Relaxed structures: CdSnPAs

In CdSnPAs, every Sn atom was replaced by Ge or Pb. Each began in the structure of CdSnPAs, and the atoms and the lattice relaxed within its symmetry.

CdSnPAs (R3m), relaxed in r2SCAN (our DFT code):
{"group": "R3m", "cell": {"a": 4.255, "c": 20.789}, "sites": [["As", "3a", 0, 0, 0.8653], ["Cd", "3a", 0, 0, 0.9996], ["P", "3a", 0, 0, 0.3596], ["Sn", "3a", 0, 0, 0.4778]]}

CdSnPAs (R3m), relaxed in LDA (our DFT code):
{"group": "R3m", "cell": {"a": 4.193, "c": 20.349}, "sites": [["As", "3a", 0, 0, 0.1333], ["Cd", "3a", 0, 0, 0.0005], ["P", "3a", 0, 0, 0.6421], ["Sn", "3a", 0, 0, 0.5218]]}

CdSnPAs (R3m), relaxed in OFR2 (VASP):
{"group": "R3m", "cell": {"a": 4.237, "c": 20.619}, "sites": [["As", "3a", 0, 0, 0.1341], ["Cd", "3a", 0, 0, 0.0006], ["P", "3a", 0, 0, 0.641], ["Sn", "3a", 0, 0, 0.522]]}

CdGePAs (R3m), relaxed in r2SCAN (our DFT code):
{"group": "R3m", "cell": {"a": 4.114, "c": 20.098}, "sites": [["As", "3a", 0, 0, 0.1389], ["Cd", "3a", 0, 0, 0.0031], ["Ge", "3a", 0, 0, 0.5218], ["P", "3a", 0, 0, 0.6339]]}

CdPbPAs (R3m), relaxed in PBEsol (VASP):
{"group": "R3m", "cell": {"a": 4.303, "c": 20.896}, "sites": [["As", "3a", 0, 0, 0.8689], ["Cd", "3a", 0, 0, 0], ["P", "3a", 0, 0, 0.355], ["Pb", "3a", 0, 0, 0.4783]]}

CdPbPAs (R3m), relaxed in LDA (our DFT code):
{"group": "R3m", "cell": {"a": 4.254, "c": 20.655}, "sites": [["As", "3a", 0, 0, 0.1306], ["Cd", "3a", 0, 0, 0.0003], ["P", "3a", 0, 0, 0.6455], ["Pb", "3a", 0, 0, 0.5214]]}

CdPbPAs (R3m), relaxed in OFR2 (VASP):
{"group": "R3m", "cell": {"a": 4.306, "c": 20.912}, "sites": [["As", "3a", 0, 0, 0.1314], ["Cd", "3a", 0, 0, 0.0003], ["P", "3a", 0, 0, 0.6444], ["Pb", "3a", 0, 0, 0.5215]]}

CdPbPAs (R3m), held on the lattice of CdSnPAs, relaxed in r2SCAN (our DFT code):
{"group": "R3m", "cell": {"a": 4.255, "c": 20.789}, "sites": [["As", "3a", 0, 0, 0.1312], ["Cd", "3a", 0, 0, 0.0003], ["P", "3a", 0, 0, 0.6443], ["Pb", "3a", 0, 0, 0.5218]]}

CdPbPAs (R3m), held on the lattice of CdSnPAs, relaxed in PBEsol (VASP):
{"group": "R3m", "cell": {"a": 4.238, "c": 20.594}, "sites": [["As", "3a", 0, 0, 0.1304], ["Cd", "3a", 0, 0, 0.9999], ["P", "3a", 0, 0, 0.6456], ["Pb", "3a", 0, 0, 0.5218]]}
